Relaxed structures: Sc2InN3

Films of Sc2InN3 with (110) faces were cut to different thicknesses. Each has the bulk's composition, and bare surfaces. Indices refer to the conventional cell of the ordered crystal (I4/mmm). On the cubic axes of the simpler crystal in which Sc and In aren't told apart, (110) is of the type {100}. The in-plane lattice was held at the bulk's, and all atoms relaxed.

The (110) surface of Sc2InN3 (I4/mmm), 4.5 Å film, relaxed in PBEsol (GPAW):
12
Lattice="4.5197 0 0 -2.2599 6.8276 0 0 0 15.264" pbc="T T F"
N 0 0 6.442
In 2.26 0 6.505
Sc 0 2.272 6.573
N 2.26 2.341 6.587
N 0 4.486 6.587
Sc 2.26 4.555 6.573
N 0 2.341 8.676
Sc 2.26 2.272 8.691
N 2.26 4.486 8.676
Sc 0 4.555 8.691
In 0 0 8.759
N 2.26 0 8.822

The (110) surface of Sc2InN3 (I4/mmm), 6.8 Å film, relaxed in PBEsol (GPAW):
18
Lattice="4.5197 0 0 -2.2599 6.8276 0 0 0 17.528" pbc="T T F"
N 0 0 6.456
In 2.26 0 6.459
Sc 0 2.304 6.599
N 2.26 2.354 6.575
N 0 4.474 6.575
Sc 2.26 4.524 6.599
In 0 0 8.764
N 2.26 0 8.764
Sc 2.26 2.24 8.764
N 0 2.338 8.764
N 2.26 4.49 8.764
Sc 0 4.588 8.764
Sc 0 2.304 10.929
Sc 2.26 4.524 10.929
N 2.26 2.354 10.953
N 0 4.474 10.953
N 0 0 11.072
In 2.26 0 11.069

The (110) surface of Sc2InN3 (I4/mmm), 9.1 Å film, relaxed in PBEsol (GPAW):
24
Lattice="4.5197 0 0 -2.2599 6.8276 0 0 0 19.792" pbc="T T F"
N 0 0 6.437
In 2.26 0 6.458
Sc 0 2.306 6.602
N 2.26 2.348 6.59
N 0 4.48 6.59
Sc 2.26 4.522 6.602
In 0 0 8.728
N 2.26 0 8.777
N 0 2.343 8.754
Sc 2.26 2.263 8.777
N 2.26 4.485 8.754
Sc 0 4.565 8.777
N 0 0 11.015
Sc 0 2.263 11.015
N 2.26 2.343 11.038
N 0 4.485 11.038
Sc 2.26 4.565 11.015
In 2.26 0 11.064
N 0 2.348 13.202
Sc 2.26 2.306 13.189
Sc 0 4.522 13.189
N 2.26 4.48 13.202
In 0 0 13.334
N 2.26 0 13.355
